Relaxed structures: ZrTa2Si2Ge

In ZrTa2Si2Ge at 15 GPa, every Ta atom was replaced by Nb or Hf. Each began in the structure of ZrTa2Si2Ge, and the atoms and the lattice relaxed at 15 GPa within its symmetry.

ZrNb2Si2Ge (Cmmm), at 15 GPa, relaxed in PBE (GPAW):
{"group": "Cmmm", "cell": {"a": 3.602, "b": 4.556, "c": 11.332}, "sites": [["Ge", "2d", 0, 0, 0.5], ["Nb", "4l", 0, 0.5, 0.3306], ["Si", "4k", 0, 0, 0.1713], ["Zr", "2b", 0, 0.5, 0]]}
